Relaxed structures from a DFT study of B on Zr's site in ZrO2 (P42/nmc)

They can include metastable forms and reference structures, such as a clean host or a free molecule. Learned potentials proposed many of the starting structures, and made any amorphous part.

A periodic cell (BO40Zr19, charge -1), relaxed in r2SCAN:
60
Lattice="3.6008 7.2017 -5.2272 3.6008 7.2017 5.2272 7.2017 -3.6008 -5.2272" pbc="T T T"
O 9.96 2.846 -8.109
O 8.07 4.503 -7.606
Zr 6.319 4.465 -6.55
Zr 9.795 4.546 -6.533
O 6.363 2.717 -5.497
O 9.946 2.738 -5.515
O 6.209 6.226 -5.486
O 9.994 6.343 -5.471
O 13.58 9.878 -5.524
O 8.034 8.042 -5.058
O 4.35 4.332 -5.034
O 8.171 4.543 -4.991
O 8.178 0.927 -4.936
O 11.766 8.158 -4.935
Zr 4.492 6.128 -3.995
Zr 8.128 -0.877 -3.895
Zr 4.567 2.606 -3.885
Zr 8.136 2.722 -3.938
Zr 8.118 9.793 -3.942
Zr 11.74 9.943 -3.919
Zr 8.034 6.352 -3.824
Zr 11.671 6.431 -3.824
O 2.702 2.648 -2.964
O 6.367 10.231 -3.046
O 6.279 -0.968 -2.889
O 9.91 2.629 -2.907
O 6.324 2.699 -2.89
O 6.252 6.083 -2.927
O 9.922 9.946 -2.889
O 9.883 6.255 -2.846
O 8.179 8.11 -2.536
O 4.518 0.919 -2.373
O 4.445 4.463 -2.375
O 8.185 11.818 -2.374
O 8.051 0.893 -2.33
O 8.118 4.465 -2.336
O 11.707 8.106 -2.346
O 4.642 8.425 -2.018
Zr 6.323 11.688 -1.423
Zr 2.685 0.843 -1.315
Zr 6.29 0.913 -1.307
Zr 9.891 4.494 -1.283
Zr 6.267 4.58 -1.305
Zr 9.789 8.098 -1.339
Zr 2.697 4.492 -1.247
B 5.214 8.71 -0.812
O 6.01 9.766 -0.459
O 2.647 2.66 -0.346
O 6.287 2.698 -0.261
O 9.999 6.3 -0.288
O 6.295 6.162 -0.102
O 4.425 4.453 0.235
O 8.207 4.488 0.252
O 4.571 8.131 0.317
O 8.284 8.099 0.262
O 0.955 0.853 0.46
Zr 8.075 6.328 1.239
Zr 4.594 6.206 1.301
O 6.354 6.373 2.398
O 4.483 8.071 2.939

A periodic cell (BO40Zr19, charge +1), relaxed in r2SCAN:
60
Lattice="3.6008 7.2017 -5.2272 3.6008 7.2017 5.2272 7.2017 -3.6008 -5.2272" pbc="T T T"
O 9.957 2.885 -8.077
O 7.961 4.427 -7.695
Zr 6.231 4.502 -6.604
Zr 9.683 4.552 -6.496
O 6.203 6.249 -5.567
O 6.35 2.804 -5.526
O 13.456 9.901 -5.46
O 9.881 2.703 -5.421
O 9.795 6.4 -5.445
O 8.052 0.969 -5.082
O 11.901 7.96 -5.078
O 8.112 4.557 -5.007
O 4.658 8.083 -4.752
O 7.895 8.151 -4.839
O 5.156 0.856 -4.681
Zr 8.045 -0.788 -4.029
Zr 8.039 2.734 -3.952
Zr 4.44 6.147 -4.035
Zr 11.686 9.904 -3.977
Zr 8.074 10.013 -4.006
Zr 4.474 2.641 -3.943
Zr 8.006 6.356 -3.879
Zr 11.583 6.37 -3.848
O 2.636 2.551 -2.994
O 6.195 6.063 -2.965
O 6.257 10.104 -3.018
O 6.352 -1.167 -2.878
O 9.829 6.521 -2.876
O 9.814 9.734 -2.928
O 9.84 2.567 -2.833
O 6.289 2.843 -2.85
O 7.981 0.872 -2.455
O 4.392 4.441 -2.458
O 11.767 8.17 -2.473
O 8.103 11.711 -2.481
O 8.157 4.531 -2.425
O 4.493 0.857 -2.256
O 7.891 8 -2.047
Zr 2.68 4.622 -1.364
Zr 6.294 4.593 -1.433
Zr 6.268 11.479 -1.425
Zr 2.648 0.934 -1.293
Zr 6.298 0.914 -1.317
Zr 9.825 4.428 -1.279
Zr 9.904 8.12 -1.298
O 4.539 8.154 -1.196
B 7.007 8.054 -0.954
O 2.727 2.821 -0.38
O 6.672 6.803 -0.366
O 6.732 9.364 -0.447
O 6.357 2.644 -0.265
O 10.08 6.202 -0.345
O 4.728 4.646 0.147
O 7.907 11.597 0.124
O 7.994 4.537 0.176
O 4.385 8.151 0.253
Zr 8.079 6.294 1.298
Zr 4.407 6.304 1.37
O 6.26 6.358 2.275
O 4.382 8.083 2.854

A periodic cell (BO40Zr19, charge +3), relaxed in r2SCAN:
60
Lattice="3.6008 7.2017 -5.2272 3.6008 7.2017 5.2272 7.2017 -3.6008 -5.2272" pbc="T T T"
O 10.052 2.849 -8.017
O 9.958 6.096 -7.959
O 8.04 4.381 -7.628
Zr 6.272 4.383 -6.548
Zr 10.101 4.447 -6.451
O 6.301 6.212 -5.571
O 6.178 2.624 -5.438
O 9.892 2.602 -5.375
O 9.86 6.281 -5.395
O 13.416 9.964 -5.387
O 8.047 0.86 -5.036
O 8.097 4.407 -5.031
O 4.359 4.452 -5.039
O 11.759 8.069 -4.966
O 8.003 8.087 -4.79
Zr 4.557 6.23 -3.966
Zr 8.041 6.183 -3.979
Zr 8.087 -0.945 -3.893
Zr 4.463 2.699 -3.91
Zr 8.124 2.657 -3.923
Zr 11.617 6.255 -3.926
Zr 11.718 9.891 -3.905
O 2.655 2.509 -3.005
O 6.306 2.736 -2.857
O 6.267 5.968 -2.924
O 6.401 9.935 -2.924
O 9.858 2.586 -2.763
O 9.78 6.514 -2.768
O 9.807 9.679 -2.833
O 4.423 4.325 -2.463
O 8.056 0.824 -2.39
O 8.199 4.442 -2.433
O 11.803 8.162 -2.394
O 8.138 11.703 -2.442
O 4.591 0.84 -2.322
O 4.824 8.385 -2.151
O 7.322 8.088 -1.86
B 6.097 9.008 -1.786
Zr 6.329 4.36 -1.49
Zr 2.722 0.897 -1.314
Zr 2.742 4.555 -1.332
Zr 10.075 8.053 -1.265
Zr 6.274 11.744 -1.288
Zr 6.347 0.82 -1.242
Zr 9.855 4.521 -1.235
O 7.172 7.28 -0.708
O 6.146 9.774 -0.549
O 2.861 2.79 -0.327
O 6.305 2.62 -0.239
O 9.938 6.244 -0.106
O 4.837 4.718 0.115
O 7.893 4.566 0.195
O 1.044 0.876 0.341
O 8.024 7.911 0.305
O 4.276 8.045 0.382
Zr 4.599 2.862 1.131
Zr 4.41 6.321 1.437
Zr 8.198 6.115 1.519
O 6.308 6.406 2.218
O 4.412 8.113 2.963

A periodic cell (BO40Zr19, atomic moments summing to 0.9 μB), relaxed in r2SCAN:
60
Lattice="3.6008 7.2017 -5.2272 3.6008 7.2017 5.2272 7.2017 -3.6008 -5.2272" pbc="T T T"
O 9.98 2.856 -8.051
O 10.091 5.984 -8.064
O 8.093 4.432 -7.615
Zr 6.343 4.465 -6.589
Zr 10.005 4.487 -6.43
O 6.302 6.248 -5.598
O 9.93 2.607 -5.451
O 6.232 2.779 -5.48
O 9.813 6.395 -5.494
O 13.411 9.934 -5.413
O 7.998 0.964 -5.054
O 4.249 4.431 -4.987
O 8.207 4.481 -5.008
O 11.845 8.02 -5.027
O 7.978 8.161 -4.85
O 11.252 4.55 -4.734
Zr 8.145 -0.796 -4.042
Zr 8.068 6.297 -3.953
Zr 8.109 10.021 -3.958
Zr 4.501 2.658 -3.935
Zr 8.121 2.715 -3.897
Zr 4.499 6.219 -3.937
Zr 11.606 6.33 -3.878
Zr 11.711 9.906 -3.928
O 6.294 5.84 -3.096
O 6.306 10.245 -3.053
O 2.661 2.574 -2.99
O 9.811 6.536 -2.854
O 9.826 9.774 -2.86
O 9.898 2.6 -2.829
O 6.3 2.807 -2.843
O 8.019 0.9 -2.415
O 4.407 4.434 -2.358
O 8.194 4.486 -2.369
O 11.713 8.189 -2.449
O 8.169 11.75 -2.364
O 4.585 0.849 -2.263
O 7.682 8.067 -2.077
O 5.037 7.964 -2.019
Zr 2.62 4.555 -1.386
Zr 6.293 4.578 -1.397
Zr 6.3 11.515 -1.351
Zr 2.723 0.907 -1.306
Zr 6.355 0.967 -1.259
Zr 9.879 4.428 -1.256
Zr 9.686 8.106 -1.282
B 6.379 8.161 -1.294
O 6.144 6.833 -0.553
O 6.374 9.475 -0.527
O 2.697 2.783 -0.359
O 9.98 6.224 -0.257
O 6.403 2.682 -0.221
O 4.775 4.595 0.236
O 7.926 4.618 0.232
O 1.043 0.875 0.419
O 8.465 8.028 0.453
Zr 4.492 6.347 1.329
Zr 8.285 6.25 1.416
O 6.362 6.402 2.196
O 4.462 8.092 2.991

A periodic cell (BO40Zr19, charge +2, atomic moments summing to 0.8 μB), relaxed in r2SCAN:
60
Lattice="3.6008 7.2017 -5.2272 3.6008 7.2017 5.2272 7.2017 -3.6008 -5.2272" pbc="T T T"
O 10.043 2.852 -8.077
O 8.05 4.418 -7.674
Zr 6.301 4.387 -6.614
Zr 9.952 4.501 -6.481
O 6.281 6.203 -5.7
O 9.837 6.39 -5.459
O 9.888 2.612 -5.449
O 6.4 2.738 -5.432
O 13.506 9.916 -5.433
O 8.209 4.467 -5.079
O 8.066 0.86 -4.982
O 11.756 8.129 -4.979
O 4.738 8.031 -4.804
O 7.929 8.112 -4.723
Zr 8.166 2.708 -3.972
Zr 4.542 6.125 -4.035
Zr 8.135 6.21 -4.016
Zr 8.119 -0.973 -3.878
Zr 4.565 2.589 -3.866
Zr 11.656 6.334 -3.913
Zr 11.727 9.918 -3.885
O 6.318 5.916 -3.114
O 2.695 2.599 -2.957
O 6.307 -0.996 -2.811
O 9.902 2.61 -2.792
O 6.387 2.722 -2.829
O 9.777 6.598 -2.773
O 9.804 9.686 -2.811
O 6.492 9.734 -2.748
O 4.488 4.393 -2.46
O 8.229 4.474 -2.463
O 8.139 11.716 -2.491
O 8.156 0.781 -2.401
O 11.826 8.186 -2.387
O 4.571 0.95 -2.244
O 4.654 8.469 -2.08
B 5.923 8.942 -1.622
Zr 6.359 4.457 -1.473
O 6.847 7.649 -1.479
Zr 2.78 4.534 -1.369
Zr 2.724 0.93 -1.262
Zr 6.417 0.894 -1.305
Zr 9.882 4.458 -1.285
Zr 6.341 11.703 -1.308
Zr 10.1 8.059 -1.142
O 6.342 6.696 -0.687
O 6.021 9.744 -0.432
O 6.288 2.667 -0.233
O 2.807 2.819 -0.234
O 10.076 6.168 -0.168
O 4.787 4.692 0.111
O 7.976 11.538 0.144
O 7.984 4.555 0.159
O 8.457 8.055 0.333
O 4.072 8.135 0.465
Zr 4.594 2.862 1.148
Zr 8.21 6.271 1.324
Zr 4.436 6.368 1.344
O 6.337 6.471 2.083
O 4.462 8.148 2.989

A periodic cell (BO40Zr19, charge +3), relaxed in r2SCAN:
60
Lattice="3.6008 7.2017 -5.2272 3.6008 7.2017 5.2272 7.2017 -3.6008 -5.2272" pbc="T T T"
O 9.876 2.784 -8.108
O 9.997 6.072 -8.015
O 8.009 4.489 -7.704
Zr 9.721 4.402 -6.576
Zr 6.24 4.466 -6.547
Zr 9.909 7.926 -6.424
O 6.335 6.295 -5.557
O 6.133 2.675 -5.495
O 13.319 10 -5.506
O 9.995 2.669 -5.441
O 9.976 6.126 -5.369
O 8.071 0.94 -5.114
O 8.063 4.408 -5.099
O 4.413 4.606 -5.03
O 11.828 7.973 -5.043
O 8.164 8.038 -4.857
Zr 11.667 9.933 -4.057
Zr 8.119 -0.803 -3.994
Zr 4.443 2.817 -3.971
Zr 8.006 6.172 -3.97
Zr 8.073 2.658 -3.907
Zr 4.519 6.3 -3.894
Zr 8.081 9.892 -3.939
Zr 11.58 6.33 -3.826
O 6.272 10.281 -3.09
O 2.662 2.553 -2.996
O 9.848 2.54 -2.855
O 6.258 2.81 -2.925
O 6.293 6.026 -2.901
O 9.903 9.803 -2.908
O 9.767 6.456 -2.799
O 8.185 4.419 -2.475
O 11.735 8.053 -2.462
O 7.946 0.921 -2.437
O 4.399 4.425 -2.448
O 8.139 11.729 -2.412
O 4.585 0.791 -2.334
O 7.891 8.382 -2.126
O 4.619 7.964 -2.036
Zr 6.295 4.32 -1.486
Zr 2.685 0.882 -1.427
Zr 9.938 8.125 -1.383
Zr 6.223 11.709 -1.403
Zr 2.689 4.512 -1.346
Zr 9.832 4.578 -1.251
O 5.495 7.611 -0.947
B 7.227 8.625 -0.924
O 6.673 9.841 -0.532
O 2.783 2.701 -0.382
O 6.42 2.569 -0.312
O 9.867 6.352 -0.172
O 7.83 4.678 0.128
O 4.77 4.546 0.153
O 7.84 7.996 0.211
O 0.92 0.917 0.349
O 4.833 7.991 0.284
Zr 4.406 6.147 1.386
Zr 8.205 6.285 1.414
O 6.285 6.385 2.208
O 4.368 8.114 2.829

A periodic cell (BO40Zr19, charge +1), relaxed in r2SCAN:
60
Lattice="3.6008 7.2017 -5.2272 3.6008 7.2017 5.2272 7.2017 -3.6008 -5.2272" pbc="T T T"
O 9.888 2.808 -8.063
O 10.109 6.035 -8.02
O 8.07 4.532 -7.654
Zr 6.318 4.432 -6.579
Zr 9.96 4.456 -6.428
O 6.344 6.273 -5.664
O 6.133 2.698 -5.502
O 9.791 6.359 -5.463
O 9.888 2.574 -5.426
O 13.386 9.982 -5.438
O 7.974 0.954 -5.085
O 8.134 4.433 -5.055
O 4.337 4.536 -5.024
O 11.835 8.001 -5.033
O 7.986 8.149 -4.923
O 11.23 4.527 -4.726
Zr 8.155 -0.784 -4.033
Zr 4.43 2.729 -4.018
Zr 8.027 6.265 -4.044
Zr 11.696 9.913 -4.005
Zr 8.141 2.69 -3.891
Zr 4.486 6.274 -3.888
Zr 11.538 6.304 -3.855
Zr 8.106 9.985 -3.948
O 6.304 5.855 -3.097
O 6.303 10.312 -3.087
O 6.263 2.793 -2.914
O 9.898 9.845 -2.903
O 9.909 2.6 -2.808
O 9.739 6.464 -2.825
O 4.616 0.827 -2.406
O 8.021 0.959 -2.43
O 4.372 4.391 -2.432
O 8.179 4.403 -2.419
O 11.672 8.117 -2.45
O 8.19 11.769 -2.406
O 7.875 8.347 -2.185
O 4.809 7.639 -1.924
Zr 6.272 4.393 -1.497
Zr 2.742 0.913 -1.385
Zr 2.616 4.543 -1.401
Zr 9.819 8.107 -1.357
Zr 6.312 11.645 -1.374
Zr 6.345 0.878 -1.296
Zr 9.833 4.512 -1.253
O 5.906 7.32 -1.003
B 7.004 8.38 -0.993
O 6.56 9.704 -0.56
O 2.71 2.777 -0.393
O 6.386 2.621 -0.283
O 9.896 6.299 -0.183
O 7.933 7.947 0.145
O 4.812 4.617 0.17
O 7.865 4.64 0.168
O 1.018 0.904 0.464
Zr 4.441 6.301 1.325
Zr 8.268 6.233 1.428
O 6.316 6.498 2.085
O 6.236 9.753 2.185
O 4.425 8.173 3.031

A periodic cell (BO96Zr47, charge -1), relaxed in r2SCAN:
144
Lattice="0 -7.2017 10.4544 7.2017 -10.8025 0 7.2017 10.8025 0" pbc="T T T"
O 4.458 0.86 0.158
O 4.508 -6.301 0.268
O 8.091 -6.298 0.27
O 4.494 -2.69 0.252
O 8.111 -2.714 0.27
O 11.71 -2.725 0.296
O 8.122 0.892 0.271
O 11.714 0.89 0.27
O 4.495 4.469 0.257
O 8.1 4.476 0.265
O 8.079 8.044 0.252
O 0.882 0.878 0.431
Zr 8.13 -8.08 1.348
Zr 11.713 -4.56 1.313
Zr 4.499 -4.475 1.293
Zr 8.101 -4.507 1.324
Zr 0.926 -1.003 1.291
Zr 8.076 -0.91 1.303
Zr 11.714 -0.916 1.315
Zr 4.495 2.605 1.305
Zr 8.09 2.677 1.303
Zr 11.691 2.706 1.3
Zr 8.108 6.258 1.317
Zr 4.458 -0.867 1.353
O 9.947 -7.766 2.205
O 6.28 -8.183 2.348
O 2.704 -4.554 2.313
O 6.288 -4.496 2.331
O 2.679 -1.082 2.297
O 6.289 -1 2.339
O 9.879 -0.898 2.313
O 13.554 -0.738 2.349
O 9.877 2.692 2.324
O 6.3 2.792 2.339
O 6.317 6.328 2.34
O 9.905 -4.537 2.36
O 4.573 0.907 2.682
O 4.51 -6.339 2.874
O 8.045 -6.291 2.898
O 0.863 -2.712 2.9
O 4.495 -2.748 2.897
O 8.122 -2.737 2.884
O 11.723 -2.643 2.891
O 8.027 0.895 2.876
O 11.626 0.891 2.873
O 8.115 4.524 2.891
O 4.549 4.608 2.919
O 8.243 -9.622 3.198
Zr 6.158 -9.918 3.912
Zr 2.719 -6.257 3.922
Zr 6.283 -6.312 3.929
Zr 9.913 -6.325 3.863
Zr 6.301 -2.705 3.911
Zr 9.913 -2.706 3.92
Zr 2.696 -2.604 3.921
Zr 6.149 0.891 3.886
Zr 9.805 0.898 3.905
Zr 6.328 4.461 3.896
Zr 13.494 -2.753 3.968
B 8.811 -9.336 4.401
O 9.604 -8.289 4.771
O 6.292 -11.707 4.944
O 2.72 -4.459 4.949
O 9.931 -4.495 4.945
O 6.365 -0.898 4.924
O 9.934 -0.903 4.93
O 9.923 2.708 4.933
O 6.327 -8.096 4.985
O 13.404 -4.582 4.969
O 6.342 -4.53 4.953
O 6.335 2.705 4.968
O 2.673 -1.047 5.156
O 4.542 -9.904 5.478
O 8.143 -9.9 5.52
O 11.514 -6.437 5.495
O 4.492 -6.294 5.476
O 8.163 -6.29 5.525
O 0.769 -2.765 5.514
O 4.618 -2.704 5.494
O 8.124 -2.7 5.493
O 11.717 -2.729 5.52
O 4.656 0.888 5.53
O 8.18 0.9 5.514
O 8.135 4.501 5.514
Zr 8.171 -11.79 6.55
Zr 4.491 -8.098 6.505
Zr 11.683 -4.575 6.508
Zr 4.498 -4.486 6.521
Zr 8.108 -4.478 6.516
Zr 4.447 -0.891 6.493
Zr 8.075 -0.896 6.53
Zr 11.721 -0.922 6.528
Zr 8.112 2.681 6.523
Zr 11.774 -8.184 6.567
Zr 8.082 -8.014 6.634
Zr 0.893 -4.532 6.564
O 9.926 -8.096 7.513
O 9.9 -0.92 7.547
O 6.316 -11.72 7.561
O 2.706 -8.116 7.551
O 6.264 -8.097 7.594
O 2.696 -4.53 7.555
O 6.311 -4.526 7.563
O 9.896 -4.539 7.567
O 13.497 -4.507 7.57
O 6.284 -0.923 7.566
O 6.328 2.68 7.59
O 9.91 -11.687 7.671
O 8.124 -13.5 8.107
O 4.5 -9.925 8.09
O 8.094 -9.876 8.12
O 8.098 -6.361 8.129
O 4.494 -6.309 8.06
O 11.734 -6.304 8.117
O 4.481 -2.75 8.103
O 8.098 -2.722 8.11
O 11.7 -2.715 8.11
O 4.494 0.908 8.134
O 8.098 0.873 8.109
O 0.887 -6.314 8.166
Zr 6.299 -13.51 9.141
Zr 2.709 -9.93 9.126
Zr 2.718 -6.326 9.127
Zr 6.271 -6.323 9.139
Zr 9.927 -6.314 9.144
Zr 6.281 -2.728 9.135
Zr 9.907 -2.712 9.133
Zr 6.29 -9.91 9.153
Zr 9.889 -9.935 9.169
Zr 13.499 -6.309 9.202
Zr 2.712 -2.714 9.191
Zr 6.298 0.858 9.155
O 6.309 -15.303 10.186
O 6.298 -11.706 10.174
O 9.908 -11.718 10.23
O 2.635 -8.126 10.155
O 6.329 -8.104 10.187
O 9.929 -8.113 10.158
O 13.496 -8.138 10.188
O 2.655 -4.542 10.152
O 6.29 -4.536 10.179
O 9.922 -4.513 10.167
O 6.28 -0.94 10.178
O 9.906 -0.916 10.164

A periodic cell (BO96Zr47, charge +1), relaxed in r2SCAN:
144
Lattice="0 -7.2017 10.4544 7.2017 -10.8025 0 7.2017 10.8025 0" pbc="T T T"
O 8.088 -6.24 0.205
O 4.503 -6.359 0.316
O 4.494 -2.735 0.262
O 8.053 -2.688 0.321
O 11.715 -2.683 0.274
O 8.076 0.889 0.295
O 11.688 0.904 0.285
O 4.483 4.501 0.272
O 8.062 4.493 0.305
O 8.086 8.086 0.273
O 4.455 0.899 0.401
O 0.985 0.896 0.477
Zr 8.136 -7.996 1.249
Zr 4.534 -4.533 1.318
Zr 8.089 -4.482 1.313
Zr 11.7 -4.512 1.288
Zr 4.47 -0.966 1.302
Zr 8.072 -0.89 1.342
Zr 11.724 -0.889 1.339
Zr 8.105 2.687 1.336
Zr 8.064 6.301 1.325
Zr 0.958 -0.941 1.386
Zr 11.781 2.644 1.391
Zr 4.469 2.721 1.385
O 9.857 -7.805 2.23
O 9.89 -4.475 2.32
O 2.747 -1.311 2.252
O 9.893 -0.872 2.334
O 6.436 -8.341 2.395
O 2.707 -4.49 2.375
O 6.321 -4.524 2.366
O 6.223 -0.785 2.414
O 13.532 -0.811 2.399
O 6.297 2.652 2.39
O 9.916 2.692 2.359
O 6.266 6.264 2.362
O 4.544 -6.373 2.914
O 8.043 -6.273 2.88
O 0.825 -2.788 2.873
O 4.585 -2.808 2.895
O 11.694 -2.662 2.879
O 8.068 -2.635 2.912
O 8.091 0.903 2.908
O 11.695 0.902 2.921
O 4.526 4.518 2.923
O 8.097 4.478 2.923
O 4.292 1.15 3.153
O 8.417 -10.324 3.315
Zr 2.696 -2.817 3.815
Zr 2.712 -6.36 3.948
Zr 9.893 -6.386 3.885
Zr 6.31 -2.659 3.949
Zr 13.462 -2.695 3.897
Zr 6.289 0.911 3.926
Zr 9.908 0.886 3.91
Zr 6.334 -9.914 4.041
Zr 6.312 -6.245 3.973
Zr 9.891 -2.731 3.951
Zr 6.305 4.502 3.964
O 2.293 0.146 4.277
B 3.386 1.201 4.317
O 10.115 -8.285 4.772
O 2.632 -4.565 4.948
O 9.836 -4.523 4.933
O 6.245 -11.801 5.03
O 6.182 -8.016 4.981
O 6.235 -4.45 5.005
O 13.563 -4.445 4.981
O 6.254 -0.898 5.046
O 9.875 -0.892 4.977
O 6.175 2.675 5.008
O 9.901 2.67 4.994
O 4.532 -9.922 5.512
O 8.135 -6.351 5.496
O 11.661 -6.281 5.524
O 8.094 -2.698 5.533
O 11.612 -2.73 5.507
O 1.136 -2.56 5.452
O 4.232 -2.578 5.467
O 4.271 0.779 5.475
O 8.029 0.915 5.511
O 4.425 -6.263 5.557
O 8.038 4.483 5.558
O 7.634 -9.847 5.726
Zr 4.46 -8.102 6.542
Zr 11.676 -8.083 6.549
Zr 4.453 -4.46 6.546
Zr 0.896 -4.425 6.501
Zr 8.115 -0.885 6.542
Zr 11.659 -0.914 6.547
Zr 7.968 -11.652 6.589
Zr 7.976 -8.09 6.612
Zr 8.094 -4.508 6.56
Zr 11.673 -4.502 6.559
Zr 8.079 2.7 6.589
Zr 4.59 -0.925 6.662
O 9.869 -11.652 7.396
O 9.85 -8.122 7.51
O 6.222 -11.713 7.649
O 2.676 -8.065 7.596
O 9.887 -4.559 7.583
O 6.265 -4.469 7.581
O 13.477 -4.502 7.576
O 2.67 -4.418 7.552
O 9.877 -0.901 7.604
O 6.28 2.708 7.608
O 6.227 -8.065 7.65
O 6.36 -0.912 7.656
O 8.044 -13.478 8.072
O 4.462 -9.889 8.117
O 11.675 -6.356 8.129
O 8.044 -6.295 8.139
O 8.106 -2.759 8.145
O 11.657 -2.728 8.135
O 4.503 -2.64 8.107
O 4.52 0.892 8.096
O 8.098 0.925 8.127
O 8.063 -9.912 8.2
O 0.879 -6.277 8.204
O 4.458 -6.23 8.177
Zr 9.902 -9.883 9.127
Zr 2.666 -2.7 9.105
Zr 6.259 -13.513 9.157
Zr 2.682 -9.925 9.174
Zr 6.247 -9.904 9.193
Zr 2.669 -6.313 9.201
Zr 6.25 -6.294 9.203
Zr 9.857 -6.294 9.165
Zr 13.461 -6.309 9.169
Zr 6.311 -2.718 9.196
Zr 9.88 -2.724 9.196
Zr 6.313 0.921 9.2
O 9.907 -11.686 10.108
O 2.658 -4.473 10.135
O 6.318 -15.31 10.216
O 6.248 -11.715 10.219
O 2.705 -8.116 10.19
O 6.255 -8.102 10.236
O 9.876 -8.105 10.169
O 13.518 -8.084 10.227
O 6.278 -4.507 10.225
O 9.846 -4.52 10.206
O 6.29 -0.897 10.221
O 9.891 -0.93 10.221

A periodic cell (BO96Zr47, charge +3), relaxed in r2SCAN:
144
Lattice="0 -7.2017 10.4544 7.2017 -10.8025 0 7.2017 10.8025 0" pbc="T T T"
O 8.084 -6.283 0.217
O 4.486 -2.743 0.247
O 8.074 -2.719 0.226
O 4.495 4.483 0.241
O 4.521 -6.356 0.288
O 11.726 -2.73 0.252
O 8.104 0.871 0.258
O 11.701 0.864 0.271
O 8.095 4.457 0.271
O 8.115 8.063 0.274
O 4.466 0.871 0.426
O 0.938 0.875 0.48
Zr 8.123 -8.024 1.294
Zr 4.544 -4.542 1.306
Zr 8.069 -4.51 1.282
Zr 11.709 -4.539 1.284
Zr 4.434 -1.002 1.324
Zr 8.054 -0.928 1.293
Zr 11.694 -0.946 1.294
Zr 11.718 2.648 1.326
Zr 8.082 2.664 1.312
Zr 8.052 6.26 1.316
Zr 0.957 -0.983 1.381
Zr 4.469 2.715 1.365
O 9.873 -7.784 2.227
O 9.883 -4.502 2.314
O 9.874 -0.928 2.312
O 6.347 -8.282 2.398
O 6.315 -4.558 2.363
O 2.704 -4.513 2.368
O 2.731 -1.155 2.418
O 6.211 -0.785 2.401
O 13.508 -0.843 2.395
O 6.308 2.634 2.383
O 9.888 2.68 2.361
O 6.275 6.298 2.363
O 4.573 -2.814 2.844
O 4.527 -6.387 2.909
O 8.041 -6.286 2.883
O 0.852 -2.772 2.869
O 8.047 -2.661 2.854
O 11.699 -2.672 2.869
O 8.107 0.868 2.864
O 11.639 0.869 2.87
O 4.551 4.538 2.899
O 8.091 4.487 2.902
O 8.232 -10.019 3.229
O 4.315 1.193 3.183
Zr 9.899 -6.287 3.834
Zr 2.714 -2.908 3.803
Zr 6.151 -9.932 3.935
Zr 2.691 -6.405 3.911
Zr 6.3 -2.689 3.936
Zr 9.879 -2.703 3.887
Zr 13.473 -2.676 3.897
Zr 6.361 0.891 3.916
Zr 9.864 0.871 3.917
Zr 6.297 -6.327 3.965
Zr 6.302 4.511 3.982
O 9.111 -10.38 4.314
B 3.662 1.46 4.374
O 10.294 -8.142 4.778
O 9.91 -4.468 4.934
O 6.437 -11.702 5.045
O 6.451 -8.185 5.028
O 2.755 -4.646 4.961
O 6.25 -4.483 4.971
O 13.649 -4.427 4.971
O 6.26 -0.897 5.034
O 9.887 -0.911 4.971
O 9.926 2.65 5.004
O 6.202 2.652 5.017
O 4.278 -2.602 5.435
O 4.55 -9.932 5.478
O 8.206 -6.334 5.48
O 11.795 -6.222 5.535
O 8.081 -2.705 5.485
O 11.742 -2.675 5.477
O 1.232 -2.627 5.467
O 4.252 0.804 5.491
O 8.068 0.894 5.471
O 8.072 4.451 5.543
O 8.474 -9.994 5.558
O 4.603 -6.364 5.554
Zr 0.922 -4.501 6.527
Zr 4.488 -4.503 6.52
Zr 8.12 -4.496 6.535
Zr 8.126 -0.911 6.538
Zr 4.466 -8.132 6.589
Zr 8.032 -8.031 6.62
Zr 11.746 -8.004 6.6
Zr 11.708 -4.451 6.554
Zr 4.617 -0.945 6.647
Zr 11.665 -0.916 6.566
Zr 8.105 2.673 6.589
Zr 8 -11.821 6.667
O 9.918 -11.724 7.435
O 9.899 -8.12 7.513
O 2.691 -8.106 7.62
O 6.266 -8.112 7.635
O 9.903 -4.594 7.573
O 6.306 -4.531 7.567
O 13.511 -4.489 7.583
O 2.714 -4.448 7.559
O 6.375 -0.938 7.649
O 9.895 -0.914 7.593
O 6.335 2.69 7.635
O 6.227 -11.758 7.658
O 8.055 -9.947 8.031
O 8.075 -13.486 8.086
O 4.478 -9.915 8.103
O 8.074 -6.38 8.102
O 11.722 -6.373 8.128
O 8.128 -2.773 8.101
O 4.55 -2.69 8.072
O 11.663 -2.748 8.117
O 4.545 0.867 8.091
O 8.112 0.885 8.107
O 0.915 -6.276 8.194
O 4.476 -6.293 8.18
Zr 9.906 -9.925 9.079
Zr 2.727 -2.732 9.112
Zr 6.262 -13.547 9.178
Zr 2.687 -9.949 9.18
Zr 6.274 -9.92 9.173
Zr 2.699 -6.332 9.226
Zr 6.28 -6.321 9.19
Zr 9.899 -6.331 9.157
Zr 13.507 -6.339 9.202
Zr 6.334 -2.747 9.174
Zr 9.89 -2.746 9.189
Zr 6.324 0.885 9.195
O 9.913 -11.71 10.101
O 9.899 -8.15 10.147
O 6.312 -15.336 10.219
O 6.266 -11.723 10.218
O 2.69 -8.14 10.244
O 6.279 -8.128 10.223
O 13.535 -8.128 10.235
O 2.678 -4.506 10.154
O 6.299 -4.533 10.212
O 9.912 -4.544 10.204
O 9.904 -0.951 10.207
O 6.324 -0.937 10.223
